CeZnSe3 (C2/m)

This crystal was derived from CeZnO3 (C2/m; itself made from Al2O3 by substitution) by replacing O by Se.

Structure relaxed by PBEsol in the program VASP. Also run on that structure: the hybrid HSE03 (VASP). Relaxed separately: the machine-learned potential MACE-MPA-0.

Computing times, on virtual CPUs of a shared server
Method | k-points | One run
PBEsol (VASP) | 5×3×5 | 5.9 min on 2 CPUs
r2SCAN+D4 (VASP) | 5×3×5 | 4.7 min on 8 CPUs
HSE03 (VASP) | 3×2×3 | 9.5 min on 8 CPUs
MACE-MPA-0 | n/a | under 1 s on 1 CPU
One run is the wall time to compute the 10-atom cell from scratch, at fixed geometry with those k-points, plus any analysis of its bands, orbitals and charges, which differs between methods.

The crystal is monoclinic (C2/m). Its primitive cell in JSON:
{"lattice_angstrom": [[-4.2136, 0.0, 0.0], [0.0, -0.6052, 7.1557], [2.1068, 8.6526, 0.2791]], "species": ["Se", "Se", "Se", "Se", "Se", "Se", "Zn", "Zn", "Ce", "Ce"], "fractional": [[0.8654, 0.8305, 0.7307], [0.1346, 0.1695, 0.2693], [0.5272, 0.743, 0.0545], [0.4728, 0.257, 0.9455], [0.2015, 0.6535, 0.403], [0.7985, 0.3465, 0.597], [0.9113, 0.1505, 0.8227], [0.0887, 0.8495, 0.1773], [0.6326, 0.4272, 0.2653], [0.3674, 0.5728, 0.7347]]}

Band gap (eV): PBEsol gives 0.60, HSE03 gives 1.17
Formation energy (eV/atom): PBEsol gives −1.091, MACE-MPA-0 gives −1.162
Volume per atom (Å³): PBEsol gives 26.16, MACE-MPA-0 gives 27.99
Bulk modulus (GPa): MACE-MPA-0 gives 37

In PBEsol the gap is nearly direct; the valence edge is mainly Se p and Ce f; the conduction edge is mainly Ce f. PBEsol in the program GPAW has no result, as it didn't converge within the allowed steps. Local-orbital PBE in the program CP2K has no result, as it didn't converge within the allowed steps.

At 0 K, PBEsol finds no imaginary vibration at the zone centre.